Relaxed structures: Mg3Y3AuAgCu

One point defect at a time was put into Mg3Y3AuAgCu: Cu-on-Mg antisite; Au-on-Y antisite; Ag interstitial. The perfect cell has 27 atoms. Its lattice was held, and the atoms relaxed.

Mg3Y3AuAgCu (P3), relaxed in r2SCAN:
{"group": "P3", "cell": {"a": 7.634, "c": 4.012}, "sites": [["Ag", "1b", "1/3", "2/3", 0.4998], ["Au", "1c", "2/3", "1/3", 0.4998], ["Cu", "1a", 0, 0, 0.9998], ["Mg", "3d", 0.2387, 0.2386, 0.5], ["Y", "3d", 0.4134, 0.0075, 0.0002]]}

Mg3Y3AuAgCu (P3), relaxed in PBEsol:
{"group": "P3", "cell": {"a": 7.555, "c": 3.976}, "sites": [["Ag", "1c", "2/3", "1/3", 0.5001], ["Au", "1b", "1/3", "2/3", 0.5002], ["Cu", "1a", 0, 0, 0.0003], ["Mg", "3d", 0.2408, 0.2405, 0.5], ["Y", "3d", 0.007, 0.4124, 0.9998]]}

A neutral Cu-on-Mg antisite in Mg3Y3AuAgCu (P3), 27-atom cell, relaxed in r2SCAN:
27
Lattice="-3.817 6.6112 4.0117 -3.817 -6.6112 4.0117 7.634 0 4.0117" pbc="T T T"
Mg 0.879 -1.574 2.019
Mg -1.803 -0.015 2.006
Cu 0.885 1.558 2.01
Y 3.05 0.118 3.95
Cu 0.041 0.087 3.962
Y -1.522 2.656 3.967
Cu -3.762 -6.52 4.068
Y -1.605 -2.856 4.084
Au 0.079 -4.386 6.036
Ag 3.813 -2.198 5.981
Mg 0.898 -1.581 5.995
Mg -1.822 -0.012 6.005
Au -3.817 2.196 6.005
Au 3.827 2.197 6.01
Ag -0.002 4.416 6.018
Ag -3.831 -2.157 6.051
Mg 0.91 1.572 6.075
Y -1.58 -2.835 7.968
Cu -0.014 -0.035 8.018
Y 3.147 0.048 8.011
Y -1.607 2.693 8.001
Y 2.313 3.881 8.013
Y 2.31 -3.955 8.091
Y -4.595 0.115 8.1
Mg 0.894 -1.58 10.037
Mg -1.812 -0.013 10.041
Mg 0.909 1.57 9.962

A neutral Cu-on-Mg antisite in Mg3Y3AuAgCu (P3), 27-atom cell, relaxed in PBEsol:
27
Lattice="-3.7777 6.5431 3.9764 -3.7777 -6.5431 3.9764 7.5553 0 3.9764" pbc="T T T"
Mg 0.881 -1.57 2
Mg -1.8 -0.017 1.983
Cu 0.9 1.58 1.993
Cu 0.039 0.089 3.924
Y 3.009 0.117 3.913
Y -1.498 2.622 3.929
Cu -3.719 -6.446 4.035
Y -1.594 -2.825 4.048
Ag 3.773 -2.175 5.922
Mg 0.897 -1.577 5.939
Au -3.778 2.173 5.949
Au 0.063 -4.343 5.985
Ag -3.789 -2.144 6
Mg -1.819 -0.017 5.952
Mg 0.906 1.568 6.022
Au 3.787 2.174 5.959
Ag -0.004 4.368 5.97
Y -1.567 -2.801 7.901
Cu -0.014 -0.036 7.948
Y 3.111 0.04 7.94
Y -1.59 2.656 7.932
Y 2.29 3.845 7.941
Y 2.293 -3.914 8.02
Y -4.549 0.112 8.03
Mg 0.906 1.568 9.873
Mg 0.897 -1.574 9.953
Mg -1.807 -0.015 9.959

A neutral Au-on-Y antisite in Mg3Y3AuAgCu (P3), 27-atom cell, relaxed in r2SCAN:
27
Lattice="-3.817 6.6112 4.0117 -3.817 -6.6112 4.0117 7.634 0 4.0117" pbc="T T T"
Mg 0.941 -1.545 1.957
Mg -1.788 0.022 2.008
Y -1.428 -2.628 4.02
Cu 0.05 0.056 4.004
Y -1.538 2.696 3.975
Y 3.119 0.07 4.082
Mg -2.755 -5.11 5.808
Au 0.023 -4.37 6.021
Ag -3.766 -2.182 5.976
Mg 0.904 1.603 6.042
Au 3.854 2.239 6.029
Au -3.712 2.306 5.994
Ag -0.013 4.45 5.983
Ag 3.862 -2.19 6.097
Mg 0.912 -1.516 6.09
Mg -1.907 0.056 6.195
Y 2.212 -3.962 7.983
Y -1.513 -2.78 8.02
Au -5.109 -0.509 7.967
Y 3.196 0.106 8.01
Y 2.234 3.861 8.023
Cu 3.642 6.565 7.958
Cu 0.056 0.089 8.091
Y -1.533 2.747 8.093
Mg -1.983 0.006 9.865
Mg 0.924 -1.576 10.001
Mg 1.117 1.497 10.217

A neutral Au-on-Y antisite in Mg3Y3AuAgCu (P3), 27-atom cell, relaxed in PBEsol:
27
Lattice="-3.7777 6.5431 3.9764 -3.7777 -6.5431 3.9764 7.5553 0 3.9764" pbc="T T T"
Mg -1.801 -0.01 1.972
Cu 7.374 -0.006 3.906
Y -1.444 -2.609 3.983
Cu 0.031 -0.001 3.957
Y 3.079 0.044 4.012
Y -1.537 2.55 3.972
Mg -2.775 -5.018 5.801
Ag -0.022 4.411 5.836
Mg -2.813 5.014 5.814
Au 0.006 -4.361 5.913
Ag -3.743 -2.173 6.04
Ag 3.81 -2.184 6.012
Mg 0.916 -1.539 5.999
Mg 0.901 1.565 5.983
Au -3.721 2.234 5.973
Au 3.806 2.17 5.996
Mg -1.934 0.013 6.206
Y 2.158 -3.89 7.928
Au -4.881 -0.068 7.943
Y 2.211 3.827 7.92
Y -1.429 -2.76 7.975
Cu 0.092 0.017 8.025
Y 3.157 0.049 7.963
Y -1.52 2.726 7.974
Mg -1.974 0.009 9.742
Mg 1.004 -1.544 10.049
Mg 1.048 1.532 10.081

A neutral Ag interstitial in Mg3Y3AuAgCu (P3), 27-atom cell, relaxed in r2SCAN:
28
Lattice="-3.817 6.6112 4.0117 -3.817 -6.6112 4.0117 7.634 0 4.0117" pbc="T T T"
Cu 0.021 0.114 0.124
Mg 0.991 -1.528 2.07
Mg -1.861 0.051 2.078
Mg 0.918 1.586 2.163
Cu -0.12 -0.19 3.975
Y 3.295 -0.068 3.983
Y -1.68 2.736 4.013
Y -1.612 -2.729 4.067
Mg 0.985 1.446 5.507
Ag 3.822 -2.283 5.939
Mg 0.911 -1.592 6.009
Mg -1.871 0.043 5.997
Au -3.911 2.206 5.969
Au 3.793 2.244 6.007
Au -0.059 -4.418 6.114
Ag -3.84 -2.182 6.06
Ag 0.04 4.344 6.053
Ag 0.764 2.279 7.853
Y -1.493 -2.63 8.031
Cu -0.042 -0.125 7.976
Y 3.085 0.043 7.958
Y -1.972 2.714 8.023
Y 2.176 -3.923 8.087
Y -4.5 -0.006 8.109
Y 2.605 4.234 8.058
Mg 0.975 -1.507 9.994
Mg -1.769 0.076 10.006
Mg 0.95 1.53 10.275

A neutral Ag interstitial in Mg3Y3AuAgCu (P3), 27-atom cell, relaxed in PBEsol:
28
Lattice="-3.7777 6.5431 3.9764 -3.7777 -6.5431 3.9764 7.5553 0 3.9764" pbc="T T T"
Cu 0.029 0.122 0.143
Mg 1.007 -1.535 2.061
Mg -1.876 0.059 2.057
Mg 0.91 1.593 2.141
Cu -0.132 -0.187 3.923
Y 3.25 -0.064 3.948
Y -1.584 -2.697 4.025
Y -1.674 2.713 3.973
Mg 0.955 1.449 5.436
Ag 3.785 -2.265 5.875
Mg 0.914 -1.594 5.937
Mg -1.877 0.031 5.929
Au -3.875 2.185 5.908
Ag -3.802 -2.163 6.004
Au 3.727 2.232 5.972
Ag 0.052 4.293 6.016
Au -0.053 -4.37 6.054
Ag 0.834 2.239 7.79
Cu -0.057 -0.128 7.9
Y 3.039 0.019 7.885
Y -1.912 2.647 7.94
Y 2.142 -3.875 8.021
Y -1.481 -2.592 7.958
Y -4.445 -0.014 8.043
Y 2.583 4.232 8.005
Mg 0.968 -1.495 9.914
Mg -1.768 0.073 9.931
Mg 0.934 1.529 10.211
